Relaxed structures: ZrNi

The amount of Mn in ZrNi was varied, by putting it in place of one Ni atom in cells of 24, 16 and 8 atoms. In each cell the atoms and the lattice relaxed.

Mn substituting for Ni in ZrNi (Cmcm), 8.33% Mn, relaxed in PBEsol (VASP):
{"group": "Imm2", "cell": {"a": 8.093, "b": 9.724, "c": 9.829}, "sites": [["Mn", "2a", 0, 0, 0.466], ["Ni", "2b", 0, 0.5, 0.9568], ["Ni", "4c", 0.246, 0.5, 0.7877], ["Ni", "4d", 0, 0.1709, 0.9573], ["Ni", "4d", 0, 0.3347, 0.4559], ["Ni", "8e", 0.2493, 0.3312, 0.2946], ["Zr", "2a", 0, 0, 0.7327], ["Zr", "2b", 0, 0.5, 0.2347], ["Zr", "4c", 0.2466, 0, 0.0122], ["Zr", "4d", 0, 0.1649, 0.2377], ["Zr", "4d", 0, 0.3342, 0.7331], ["Zr", "8e", 0.245, 0.1638, 0.5159]]}

Mn substituting for Ni in ZrNi (Cmcm), 12.5% Mn, relaxed in PBEsol (VASP):
16
Lattice="-1.6146 4.8982 -4.0475 1.6146 -4.8982 -4.0475 -4.8783 -4.9097 0" pbc="T T T"
Ni -4.906 -4.105 -7.083
Zr -1.63 -1.404 -7.083
Ni -1.601 -5.704 -5.053
Zr 0.007 -3.524 -5.103
Ni -3.216 -0.806 -5.066
Ni -0.034 -0.816 -5.084
Zr -3.272 -3.543 -5.04
Zr -1.607 1.374 -5.016
Zr -3.27 -6.236 -3.036
Ni -1.629 -4.113 -3.036
Mn -4.86 -4.025 -3.036
Zr -4.866 -1.412 -3.036
Zr -1.606 -1.381 -3.036
Ni -3.231 0.778 -3.036
Zr -3.272 -3.543 -1.032
Ni -0.034 -0.816 -0.987

Mn substituting for Ni in ZrNi (Cmcm), 25% Mn, relaxed in PBEsol (VASP):
8
Lattice="3.2811 0.003 4.0748 -3.2811 -0.003 4.0748 1.6362 -4.8081 0" pbc="T T T"
Mn 1.525 -3.986 1.019
Zr 3.265 -3.459 2.991
Zr -0.016 -3.462 3.121
Ni 0.008 -0.774 3.09
Ni 1.718 -4.04 5.094
Zr -1.648 -1.393 5.094
Zr 1.685 -1.345 5.094
Ni 0.008 -0.774 7.097
